Relaxed structures: Nb7C3N4

The amount of P in Nb7C3N4 was varied, by putting it in place of one N atom (site 2 of 2) in cells of 42 and 14 atoms. In each cell the atoms and the lattice relaxed.

Nb7C3N4 (P-6m2), relaxed in PBEsol:
{"group": "P-6m2", "cell": {"a": 2.974, "c": 19.934}, "sites": [["C", "1b", 0, 0, 0.5], ["C", "2g", 0, 0, 0.2139], ["N", "2g", 0, 0, 0.0698], ["N", "2g", 0, 0, 0.357], ["Nb", "1c", "1/3", "2/3", 0], ["Nb", "2h", "1/3", "2/3", 0.1432], ["Nb", "2h", "1/3", "2/3", 0.2851], ["Nb", "2h", "1/3", "2/3", 0.429]]}

Nb7C3N4 (P-6m2), relaxed in r2SCAN+rVV10:
{"group": "P-6m2", "cell": {"a": 2.99, "c": 20.017}, "sites": [["C", "1b", 0, 0, 0.5], ["C", "2g", 0, 0, 0.2139], ["N", "2g", 0, 0, 0.0698], ["N", "2g", 0, 0, 0.357], ["Nb", "1c", "1/3", "2/3", 0], ["Nb", "2h", "1/3", "2/3", 0.1435], ["Nb", "2h", "1/3", "2/3", 0.2849], ["Nb", "2h", "1/3", "2/3", 0.4292]]}

Nb7C3N4 (P-6m2), relaxed in HSE06:
{"group": "P-6m2", "cell": {"a": 2.978, "c": 19.909}, "sites": [["C", "1b", 0, 0, 0.5], ["C", "2g", 0, 0, 0.214], ["N", "2g", 0, 0, 0.0699], ["N", "2g", 0, 0, 0.3571], ["Nb", "1c", "1/3", "2/3", 0], ["Nb", "2h", "1/3", "2/3", 0.1436], ["Nb", "2h", "1/3", "2/3", 0.2849], ["Nb", "2h", "1/3", "2/3", 0.4293]]}

P substituting for N (site 2 of 2) in Nb7C3N4 (P-6m2), 8.33% P, relaxed in r2SCAN:
{"group": "P31m", "cell": {"a": 5.228, "c": 20.2}, "sites": [["C", "1a", 0, 0, 0.2132], ["C", "1a", 0, 0, 0.497], ["C", "1a", 0, 0, 0.7891], ["C", "2b", "1/3", "2/3", 0.2132], ["C", "2b", "1/3", "2/3", 0.4953], ["C", "2b", "1/3", "2/3", 0.7908], ["N", "1a", 0, 0, 0.0705], ["N", "1a", 0, 0, 0.3548], ["N", "1a", 0, 0, 0.9325], ["N", "2b", "1/3", "2/3", 0.0705], ["N", "2b", "1/3", "2/3", 0.3548], ["N", "2b", "1/3", "2/3", 0.643], ["N", "2b", "1/3", "2/3", 0.9325], ["Nb", "3c", 0, 0.3323, 0.4265], ["Nb", "3c", 0, 0.3324, 0.8593], ["Nb", "3c", 0, 0.3333, 0.1435], ["Nb", "3c", 0, 0.3334, 0.0014], ["Nb", "3c", 0, 0.3334, 0.2835], ["Nb", "3c", 0, 0.3503, 0.5667], ["Nb", "3c", 0, 0.3505, 0.719], ["P", "1a", 0, 0, 0.643]]}

P substituting for N (site 2 of 2) in Nb7C3N4 (P-6m2), 8.33% P, relaxed in PBEsol:
{"group": "P31m", "cell": {"a": 5.188, "c": 20.094}, "sites": [["C", "1a", 0, 0, 0.2131], ["C", "1a", 0, 0, 0.4974], ["C", "1a", 0, 0, 0.7888], ["C", "2b", "1/3", "2/3", 0.2131], ["C", "2b", "1/3", "2/3", 0.4952], ["C", "2b", "1/3", "2/3", 0.7909], ["N", "1a", 0, 0, 0.0705], ["N", "1a", 0, 0, 0.3547], ["N", "1a", 0, 0, 0.9325], ["N", "2b", "1/3", "2/3", 0.0705], ["N", "2b", "1/3", "2/3", 0.3547], ["N", "2b", "1/3", "2/3", 0.643], ["N", "2b", "1/3", "2/3", 0.9325], ["Nb", "3c", 0, 0.3322, 0.4262], ["Nb", "3c", 0, 0.3323, 0.8596], ["Nb", "3c", 0, 0.3334, 0.1433], ["Nb", "3c", 0, 0.3334, 0.0015], ["Nb", "3c", 0, 0.3334, 0.2837], ["Nb", "3c", 0, 0.3509, 0.5668], ["Nb", "3c", 0, 0.3511, 0.719], ["P", "1a", 0, 0, 0.643]]}

P substituting for N (site 2 of 2) in Nb7C3N4 (P-6m2), 8.33% P, relaxed in r2SCAN+rVV10:
{"group": "P31m", "cell": {"a": 5.217, "c": 20.175}, "sites": [["C", "1a", 0, 0, 0.2109], ["C", "1a", 0, 0, 0.5029], ["C", "1a", 0, 0, 0.7868], ["C", "2b", "1/3", "2/3", 0.2092], ["C", "2b", "1/3", "2/3", 0.5047], ["C", "2b", "1/3", "2/3", 0.7868], ["N", "1a", 0, 0, 0.0676], ["N", "1a", 0, 0, 0.6452], ["N", "1a", 0, 0, 0.9295], ["N", "2b", "1/3", "2/3", 0.0675], ["N", "2b", "1/3", "2/3", 0.357], ["N", "2b", "1/3", "2/3", 0.6452], ["N", "2b", "1/3", "2/3", 0.9295], ["Nb", "3c", 0, 0.6494, 0.281], ["Nb", "3c", 0, 0.6496, 0.4333], ["Nb", "3c", 0, 0.6666, 0.7165], ["Nb", "3c", 0, 0.6666, 0.9986], ["Nb", "3c", 0, 0.6667, 0.8565], ["Nb", "3c", 0, 0.6676, 0.1407], ["Nb", "3c", 0, 0.6677, 0.5736], ["P", "1a", 0, 0, 0.357]]}

P substituting for N (site 2 of 2) in Nb7C3N4 (P-6m2), 8.33% P, relaxed in HSE06:
{"group": "P31m", "cell": {"a": 5.196, "c": 20.072}, "sites": [["C", "1a", 0, 0, 0.211], ["C", "1a", 0, 0, 0.5029], ["C", "1a", 0, 0, 0.7868], ["C", "2b", "1/3", "2/3", 0.2092], ["C", "2b", "1/3", "2/3", 0.5048], ["C", "2b", "1/3", "2/3", 0.7868], ["N", "1a", 0, 0, 0.0677], ["N", "1a", 0, 0, 0.6452], ["N", "1a", 0, 0, 0.9293], ["N", "2b", "1/3", "2/3", 0.0677], ["N", "2b", "1/3", "2/3", 0.357], ["N", "2b", "1/3", "2/3", 0.6452], ["N", "2b", "1/3", "2/3", 0.9293], ["Nb", "3c", 0, 0.3323, 0.5735], ["Nb", "3c", 0, 0.3325, 0.1407], ["Nb", "3c", 0, 0.3333, 0.8564], ["Nb", "3c", 0, 0.3334, 0.7165], ["Nb", "3c", 0, 0.3334, 0.9986], ["Nb", "3c", 0, 0.3504, 0.4334], ["Nb", "3c", 0, 0.3506, 0.2809], ["P", "1a", 0, 0, 0.3571]]}

P substituting for N (site 2 of 2) in Nb7C3N4 (P-6m2), 25% P, relaxed in r2SCAN:
14
Lattice="3.036 0 0 -1.518 2.6293 0 0 0 20.7172" pbc="T T T"
N 0 0 1.284
Nb 0 1.753 2.758
C 0 0 4.158
Nb 0 1.753 5.591
P 0 0 7.396
Nb 0 1.753 9.206
C 0 0 10.632
Nb 0 1.753 12.039
N 0 0 13.48
Nb 0 1.753 14.923
C 0 0 16.339
Nb 0 1.753 17.743
N 0 0 19.22
Nb 0 1.753 20.609

P substituting for N (site 2 of 2) in Nb7C3N4 (P-6m2), 25% P, relaxed in PBEsol:
14
Lattice="3.0105 0 0 -1.5053 2.6072 0 0 0 20.6228" pbc="T T T"
N 0 0 1.276
Nb 0 1.738 2.735
C 0 0 4.136
Nb 0 1.738 5.559
P 0 0 7.362
Nb 0 1.738 9.169
C 0 0 10.586
Nb 0 1.738 11.995
N 0 0 13.422
Nb 0 1.738 14.853
C 0 0 16.267
Nb 0 1.738 17.668
N 0 0 19.131
Nb 0 1.738 20.513

P substituting for N (site 2 of 2) in Nb7C3N4 (P-6m2), 25% P, relaxed in r2SCAN+rVV10:
14
Lattice="3.0293 0 0 -1.5147 2.6235 0 0 0 20.695" pbc="T T T"
N 0 0 1.283
Nb 0 1.749 2.753
C 0 0 4.153
Nb 0 1.749 5.585
P 0 0 7.388
Nb 0 1.749 9.197
C 0 0 10.621
Nb 0 1.749 12.028
N 0 0 13.466
Nb 0 1.749 14.906
C 0 0 16.322
Nb 0 1.749 17.726
N 0 0 19.199
Nb 0 1.749 20.586

P substituting for N (site 2 of 2) in Nb7C3N4 (P-6m2), 25% P, relaxed in HSE06:
14
Lattice="3.0174 0 0 -1.5087 2.6132 0 0 0 20.5926" pbc="T T T"
N 0 0 1.277
Nb 0 1.742 2.741
C 0 0 4.133
Nb 0 1.742 5.556
P 0 0 7.353
Nb 0 1.742 9.154
C 0 0 10.571
Nb 0 1.742 11.967
N 0 0 13.401
Nb 0 1.742 14.835
C 0 0 16.238
Nb 0 1.742 17.635
N 0 0 19.1
Nb 0 1.742 20.483
